Relaxed structures: Fe3Ga

The amount of Zn in Fe3Ga was varied, by putting it in place of one Ga atom in cells of 32 and 16 atoms. In each cell the atoms and the lattice relaxed.

Zn substituting for Ga in Fe3Ga (Pm-3m), 12.5% Zn, spin-polarized, relaxed in PBEsol (VASP):
{"group": "Pm-3m", "cell": {"a": 7.193}, "sites": [["Fe", "12i", 0, 0.2497, 0.2497], ["Fe", "12j", 0.2499, 0.2499, 0.5], ["Ga", "1b", 0.5, 0.5, 0.5], ["Ga", "3c", 0, 0.5, 0.5], ["Ga", "3d", 0, 0, 0.5], ["Zn", "1a", 0, 0, 0]]}

Zn substituting for Ga in Fe3Ga (Pm-3m), 25% Zn, spin-polarized, relaxed in PBEsol (VASP):
{"group": "Im-3m", "cell": {"a": 7.187}, "sites": [["Fe", "24h", 0, 0.2497, 0.2497], ["Ga", "6b", 0, 0, 0.5], ["Zn", "2a", 0, 0, 0]]}
